Relaxed structures: Cu2ZnSiSTe3

In Cu2ZnSiSTe3, one Te atom in 12 (site 1 of 2) was replaced by As, Se or Sb. All runs used one cell of 32 atoms, in which the atoms and the lattice relaxed.

Cu2ZnSiSTe3 (Cm), relaxed in r2SCAN:
{"group": "Cm", "cell": {"a": 8.149, "b": 8.242, "c": 7.005, "beta": 124.72}, "sites": [["Cu", "4b", 0.0004, 0.2233, 0.0002], ["S", "2a", 0.393, 0.5, 0.7672], ["Si", "2a", 0.4958, 0.5, 0.5375], ["Te", "2a", 0.3782, 0, 0.7922], ["Te", "4b", 0.3804, 0.2578, 0.267], ["Zn", "2a", 0.032, 0.5, 0.5376]]}

Cu2ZnSiSTe3 (Cm), relaxed in PBEsol:
{"group": "Cm", "cell": {"a": 8.1, "b": 8.191, "c": 6.936, "beta": 124.84}, "sites": [["Cu", "4b", 0.4993, 0.2769, 0.0006], ["S", "2a", 0.1076, 0, 0.2291], ["Si", "2a", 0.0052, 0, 0.4629], ["Te", "2a", 0.12, 0.5, 0.2053], ["Te", "4b", 0.1205, 0.2436, 0.7358], ["Zn", "2a", 0.4671, 0, 0.4611]]}

Cu2ZnSiSTe3 (Cm), relaxed in r2SCAN+D3(BJ)-ATM:
{"group": "Cm", "cell": {"a": 8.11, "b": 8.206, "c": 6.973, "beta": 124.72}, "sites": [["Cu", "4b", 0.4997, 0.2768, 0], ["S", "2a", 0.1073, 0, 0.2326], ["Si", "2a", 0.0044, 0, 0.4628], ["Te", "2a", 0.1214, 0.5, 0.2076], ["Te", "4b", 0.1196, 0.2426, 0.7331], ["Zn", "2a", 0.4677, 0, 0.4617]]}

Cu2ZnSiSTe3 (Cm), relaxed in HISS+SOC:
{"group": "Cm", "cell": {"a": 8.12, "b": 8.241, "c": 7.029, "beta": 124.41}, "sites": [["Cu", "4b", 0.0008, 0.2231, 0.0006], ["S", "2a", 0.3915, 0.5, 0.7602], ["Si", "2a", 0.4968, 0.5, 0.5371], ["Te", "2a", 0.3744, 0, 0.7894], ["Te", "4b", 0.383, 0.2599, 0.2723], ["Zn", "2a", 0.0304, 0.5, 0.5363]]}

As substituting for Te (site 1 of 2) in Cu2ZnSiSTe3 (Cm), 1 in 12, relaxed in r2SCAN:
32
Lattice="0 8.2074 0 -7.9528 4.1037 5.8033 8.0884 -4.1037 5.7581" pbc="T T T"
Te 0.138 4.104 1.205
S -0.021 8.207 1.344
Zn 2.184 0 2.526
Zn -2.072 4.104 2.706
Si 2.223 4.104 2.686
Si -1.759 8.207 2.678
Te 2.072 2.084 4.203
Te 2.072 6.123 4.203
Te -1.961 1.986 4.263
Te -1.961 6.222 4.263
Cu 4.079 -1.838 5.767
Cu 4.079 1.838 5.767
Cu 0.072 2.282 5.778
Cu 0.072 5.925 5.778
Cu -3.932 6.241 5.928
Cu -3.932 10.174 5.928
As -3.766 4.104 6.946
Te 0.21 0 6.982
Te 4.217 4.104 6.982
S 4.02 0 7.119
S -0.028 4.104 7.132
S -4.014 8.207 7.128
Si -1.895 4.104 8.345
Si 2.283 0 8.463
Zn 1.964 4.104 8.456
Zn -2.029 8.207 8.476
Te 2.17 1.99 10.03
Te -1.876 2.136 9.988
Te -1.876 6.071 9.988
Te 2.17 6.218 10.03
Cu 0.129 1.829 11.554
Cu 0.129 6.378 11.554

As substituting for Te (site 1 of 2) in Cu2ZnSiSTe3 (Cm), 1 in 12, relaxed in PBEsol:
32
Lattice="0 8.1562 0 -7.8965 4.0781 5.7436 8.0308 -4.0781 5.6984" pbc="T T T"
Te 0.131 4.078 1.18
S 0.003 8.156 1.305
Zn 2.152 0 2.485
Zn -2.061 4.078 2.676
Si 2.213 4.078 2.665
Si -1.737 8.156 2.653
Te -1.956 1.982 4.236
Te 2.053 2.055 4.173
Te 2.053 6.101 4.173
Te -1.956 6.174 4.236
Cu 8.024 -2.259 5.697
Cu 4.046 -1.822 5.714
Cu 4.046 1.822 5.714
Cu 0.067 2.269 5.725
Cu 8.024 2.259 5.697
Cu 0.067 5.887 5.725
Cu -3.912 6.22 5.874
Cu -3.912 10.093 5.874
As -3.748 4.078 6.845
Te 0.2 0 6.894
Te 4.185 4.078 6.892
S 4.009 0 7.025
S -0.011 4.078 7.041
S -3.968 8.156 7.036
Si -1.879 4.078 8.258
Si 2.272 0 8.378
Zn 1.955 4.078 8.362
Zn -2.015 8.156 8.386
Te 2.155 1.99 9.941
Te -1.863 2.116 9.9
Te -1.863 6.04 9.9
Te 2.155 6.166 9.941

As substituting for Te (site 1 of 2) in Cu2ZnSiSTe3 (Cm), 1 in 12, relaxed in r2SCAN+D3(BJ)-ATM:
32
Lattice="0 8.1712 0 -7.9134 4.0856 5.7796 8.0454 -4.0856 5.7306" pbc="T T T"
Te 0.134 4.086 1.198
S -0.015 8.171 1.338
Zn 2.167 0 2.508
Zn -2.062 4.086 2.694
Si 2.212 4.086 2.675
Si -1.749 8.171 2.669
Te -1.954 1.979 4.246
Te 2.059 2.07 4.183
Te 2.059 6.101 4.183
Te -1.954 6.192 4.246
Cu 8.037 -2.265 5.725
Cu 4.056 -1.828 5.742
Cu 4.056 1.828 5.742
Cu 8.037 2.265 5.725
Cu 0.072 2.273 5.753
Cu 0.072 5.898 5.753
Cu -3.915 6.217 5.904
Cu -3.915 10.126 5.904
Te 0.204 0 6.95
As -3.75 4.086 6.913
Te 4.194 4.086 6.947
S 4.001 0 7.087
S -0.025 4.086 7.101
S -3.993 8.171 7.095
Si -1.886 4.086 8.309
Si 2.269 0 8.427
Zn 1.956 4.086 8.416
Zn -2.021 8.171 8.436
Te -1.869 2.125 9.944
Te -1.869 6.046 9.944
Te 2.156 1.984 9.987
Te 2.156 6.187 9.987

As substituting for Te (site 1 of 2) in Cu2ZnSiSTe3 (Cm), 1 in 12, relaxed in HSE06:
32
Lattice="0 8.2547 0 -7.9356 4.1274 5.8498 8.0831 -4.1274 5.821" pbc="T T T"
Te 0.157 4.127 1.218
S -0.035 8.255 1.394
Zn 2.198 0 2.56
Zn -2.059 4.127 2.73
Si 2.21 4.127 2.714
Si -1.768 8.255 2.707
Te 2.073 2.118 4.224
Te 2.073 6.137 4.224
Te -1.954 1.981 4.277
Te -1.954 6.274 4.277
Cu 8.07 -2.293 5.82
Cu 4.078 -1.848 5.827
Cu 4.078 1.848 5.827
Cu 0.074 2.299 5.838
Cu 8.07 2.293 5.82
Cu 0.074 5.956 5.838
Cu -3.925 6.284 5.981
Cu -3.925 10.225 5.981
As -3.732 4.127 7.01
Te 0.234 0 7.051
Te 4.239 4.127 7.057
S 4.007 0 7.218
S -0.028 4.127 7.228
S -4.017 8.255 7.219
Si -1.881 4.127 8.427
Si 2.277 0 8.545
Zn 1.981 4.127 8.543
Zn -2.009 8.255 8.557
Te 2.178 1.982 10.103
Te -1.862 2.166 10.055
Te -1.862 6.089 10.055
Te 2.178 6.273 10.103

Se substituting for Te (site 1 of 2) in Cu2ZnSiSTe3 (Cm), 1 in 12, relaxed in r2SCAN:
32
Lattice="0 8.2174 0 -8.0274 4.1087 5.7403 8.1835 -4.1087 5.7218" pbc="T T T"
Te 0.147 4.109 1.175
S -0.067 8.217 1.335
Zn 2.049 0 2.576
Zn -2.096 4.109 2.648
Si 2.25 4.109 2.629
Si -1.816 8.217 2.675
Te -1.954 2.005 4.22
Te 2.118 2.105 4.161
Te 2.118 6.112 4.161
Te -1.954 6.213 4.22
Cu 8.162 -2.278 5.707
Cu 4.127 -1.841 5.723
Cu 4.127 1.841 5.723
Cu 0.092 2.276 5.719
Cu 8.162 2.278 5.707
Cu 0.092 5.941 5.719
Cu -3.959 6.279 5.827
Cu -3.959 10.156 5.827
Te 0.247 0 6.915
Te 4.272 4.109 6.927
Se -3.757 4.109 6.982
S -4.035 8.217 7.045
S 4.073 0 7.057
S -0.006 4.109 7.064
Si -1.814 4.109 8.32
Si 2.329 0 8.389
Zn 2.021 4.109 8.424
Zn -2.023 8.217 8.36
Te -1.887 2.127 9.895
Te -1.887 6.09 9.895
Te 2.206 1.972 9.967
Te 2.206 6.245 9.967

Se substituting for Te (site 1 of 2) in Cu2ZnSiSTe3 (Cm), 1 in 12, relaxed in PBEsol:
32
Lattice="0 8.1643 0 -7.9761 4.0822 5.6754 8.135 -4.0822 5.6626" pbc="T T T"
Te 0.143 4.082 1.149
S -0.048 8.164 1.299
Zn 2.037 0 2.537
Zn -2.085 4.082 2.612
Si 2.243 4.082 2.604
Si -1.8 8.164 2.647
Te 2.103 2.08 4.132
Te 2.103 6.085 4.132
Te -1.945 2.002 4.189
Te -1.945 6.163 4.189
Cu 8.11 -2.265 5.652
Cu 4.099 -1.828 5.666
Cu 4.099 1.828 5.666
Cu 0.088 2.264 5.661
Cu 8.11 2.265 5.652
Cu 0.088 5.901 5.661
Cu -3.938 6.235 5.773
Cu -3.938 10.094 5.773
Te 0.241 0 6.826
Te 4.242 4.082 6.839
Se -3.744 4.082 6.887
S -3.99 8.164 6.945
S 4.068 0 6.96
S 0.019 4.082 6.969
Si -1.794 4.082 8.231
Si 2.322 0 8.3
Zn 2.009 4.082 8.329
Zn -2.011 8.164 8.263
Te -1.875 2.103 9.803
Te -1.875 6.061 9.803
Te 2.195 1.97 9.876
Te 2.195 6.194 9.876

Se substituting for Te (site 1 of 2) in Cu2ZnSiSTe3 (Cm), 1 in 12, relaxed in r2SCAN+D3(BJ)-ATM:
32
Lattice="0 8.181 0 -7.9881 4.0905 5.7143 8.1421 -4.0905 5.6942" pbc="T T T"
Te 0.143 4.091 1.168
S -0.064 8.181 1.328
Zn 2.04 0 2.556
Zn -2.086 4.091 2.634
Si 2.239 4.091 2.617
Si -1.808 8.181 2.666
Te 2.107 2.092 4.141
Te 2.107 6.089 4.141
Te -1.945 1.999 4.203
Te -1.945 6.182 4.203
Cu 8.119 -2.269 5.681
Cu 4.106 -1.833 5.697
Cu 4.106 1.833 5.697
Cu 0.093 2.268 5.693
Cu 8.119 2.269 5.681
Cu 0.093 5.913 5.693
Cu -3.94 6.249 5.803
Cu -3.94 10.113 5.803
Te 0.243 0 6.881
Se -3.742 4.091 6.948
Te 4.247 4.091 6.893
S 4.055 0 7.022
S -0.001 4.091 7.031
S -4.013 8.181 7.01
Si -1.805 4.091 8.283
Zn -2.014 8.181 8.317
Si 2.317 0 8.352
Zn 2.01 4.091 8.383
Te -1.88 2.115 9.849
Te -1.88 6.066 9.849
Te 2.195 1.966 9.922
Te 2.195 6.215 9.922

Se substituting for Te (site 1 of 2) in Cu2ZnSiSTe3 (Cm), 1 in 12, relaxed in HSE06:
32
Lattice="0 8.2578 0 -8.0402 4.1289 5.7818 8.2029 -4.1289 5.7722" pbc="T T T"
Te 0.17 4.129 1.187
S -0.08 8.258 1.379
Zn 2.062 0 2.619
Si 2.246 4.129 2.65
Zn -2.089 4.129 2.671
Si -1.827 8.258 2.697
Te -1.95 1.997 4.23
Te 2.128 2.137 4.178
Te 2.128 6.121 4.178
Te -1.95 6.261 4.23
Cu 8.179 -2.293 5.757
Cu 4.14 -1.85 5.773
Cu 4.14 1.85 5.773
Cu 0.096 2.287 5.765
Cu 8.179 2.293 5.757
Cu 0.096 5.971 5.765
Cu -3.963 6.306 5.864
Cu -3.963 10.21 5.864
Te 0.268 0 6.978
Te 4.304 4.129 6.994
S 4.068 0 7.145
Se -3.744 4.129 7.053
S -0.024 4.129 7.147
S -4.057 8.258 7.121
Si -1.823 4.129 8.391
Zn -2.021 8.258 8.431
Si 2.326 0 8.459
Zn 2.033 4.129 8.497
Te 2.215 1.966 10.024
Te -1.885 2.154 9.953
Te -1.885 6.104 9.953
Te 2.215 6.292 10.024

Se substituting for Te (site 1 of 2) in Cu2ZnSiSTe3 (Cm), 1 in 12, relaxed in HISS+SOC:
32
Lattice="0 8.2182 0 -7.995 4.1091 5.7798 8.1538 -4.1091 5.7659" pbc="T T T"
Te 0.164 4.109 1.196
S -0.08 8.218 1.388
Zn 2.045 0 2.616
Si 2.231 4.109 2.648
Zn -2.081 4.109 2.672
Si -1.817 8.218 2.696
Te -1.937 1.989 4.218
Te 2.116 2.125 4.164
Te 2.116 6.093 4.164
Te -1.937 6.23 4.218
Cu 4.117 -1.841 5.767
Cu 4.117 1.841 5.767
Cu 0.097 2.276 5.76
Cu 0.097 5.942 5.76
Cu -3.939 6.276 5.858
Cu -3.939 10.161 5.858
Te 0.262 0 6.983
Te 4.275 4.109 6.998
S 4.042 0 7.15
Se -3.726 4.109 7.06
S -4.036 8.218 7.128
S -0.026 4.109 7.152
Si -1.816 4.109 8.386
Zn -2.015 8.218 8.427
Si 2.31 0 8.453
Zn 2.015 4.109 8.489
Te -1.877 2.143 9.936
Te -1.877 6.076 9.936
Te 2.2 1.958 10.006
Te 2.2 6.26 10.006
Cu 0.137 1.828 11.529
Cu 0.137 6.39 11.529

Sb substituting for Te (site 1 of 2) in Cu2ZnSiSTe3 (Cm), 1 in 12, relaxed in r2SCAN:
32
Lattice="0 8.2063 0 -8.0643 4.1031 5.7937 8.2172 -4.1031 5.7697" pbc="T T T"
Cu -0.004 1.836 0.004
Cu -0.004 6.371 0.004
Te 0.158 4.103 1.225
S -0.038 8.206 1.348
Zn 2.077 0 2.592
Zn -2.106 4.103 2.703
Si 2.25 4.103 2.711
Si -1.784 8.206 2.66
Te 2.105 2.096 4.246
Te 2.105 6.11 4.246
Te -1.964 1.978 4.254
Te -1.964 6.228 4.254
Cu 4.145 -1.832 5.771
Cu 4.145 1.832 5.771
Cu 0.073 2.276 5.784
Cu 0.073 5.93 5.784
Cu -4.006 6.42 5.785
Cu -4.006 9.992 5.785
Sb -3.863 4.103 6.875
Te 0.233 0 6.996
Te 4.308 4.103 6.986
S 4.092 0 7.134
S 0.018 4.103 7.135
S -4.045 8.206 7.178
Si -1.798 4.103 8.401
Zn 2.028 4.103 8.42
Si 2.337 0 8.455
Zn -2.006 8.206 8.51
Te 2.181 1.999 10.014
Te -1.875 2.135 10.03
Te -1.875 6.071 10.03
Te 2.181 6.207 10.014

Sb substituting for Te (site 1 of 2) in Cu2ZnSiSTe3 (Cm), 1 in 12, relaxed in PBEsol:
32
Lattice="0 8.1521 0 -8.0176 4.076 5.7235 8.1751 -4.076 5.7075" pbc="T T T"
Cu -0.007 1.824 0.01
Cu -0.007 6.328 0.01
Te 0.153 4.076 1.201
S -0.015 8.152 1.309
Zn 2.062 0 2.549
Si -1.765 8.152 2.63
Zn -2.098 4.076 2.668
Si 2.242 4.076 2.689
Te -1.955 1.975 4.225
Te 2.093 2.065 4.214
Te 2.093 6.087 4.214
Te -1.955 6.177 4.225
Cu 4.121 -1.816 5.712
Cu 4.121 1.816 5.712
Cu 0.072 2.26 5.722
Cu 0.072 5.892 5.722
Cu -3.989 6.4 5.712
Cu -3.989 9.904 5.712
Sb -3.84 4.076 6.76
Te 0.23 0 6.905
Te 4.284 4.076 6.893
S 4.093 0 7.035
S 0.037 4.076 7.032
S -3.999 8.152 7.088
Si -1.784 4.076 8.298
Zn 2.021 4.076 8.314
Si 2.335 0 8.362
Zn -1.991 8.152 8.413
Te 2.168 1.999 9.917
Te -1.863 2.115 9.931
Te -1.863 6.037 9.931
Te 2.168 6.153 9.917

Sb substituting for Te (site 1 of 2) in Cu2ZnSiSTe3 (Cm), 1 in 12, relaxed in r2SCAN+D3(BJ)-ATM:
32
Lattice="0 8.1683 0 -8.0263 4.0841 5.7691 8.1769 -4.0841 5.743" pbc="T T T"
Cu -0.005 1.827 0.006
Cu -0.005 6.342 0.006
Te 0.156 4.084 1.219
S -0.033 8.168 1.342
Zn 2.066 0 2.577
Zn -2.094 4.084 2.689
Si 2.239 4.084 2.702
Si -1.775 8.168 2.65
Te -1.956 1.971 4.237
Te 2.094 2.082 4.228
Te 2.094 6.086 4.228
Te -1.956 6.197 4.237
Cu 4.124 -1.821 5.746
Cu 4.124 1.821 5.746
Cu 0.072 2.265 5.759
Cu 0.072 5.903 5.759
Cu -3.991 6.394 5.759
Cu -3.991 9.942 5.759
Sb -3.846 4.084 6.842
Te 0.229 0 6.965
Te 4.287 4.084 6.951
S 4.075 0 7.102
S 0.021 4.084 7.102
S -4.023 8.168 7.148
Si 2.325 0 8.419
Si -1.79 4.084 8.364
Zn 2.02 4.084 8.377
Zn -1.997 8.168 8.47
Te 2.167 1.994 9.97
Te -1.868 2.123 9.986
Te -1.868 6.045 9.986
Te 2.167 6.175 9.97
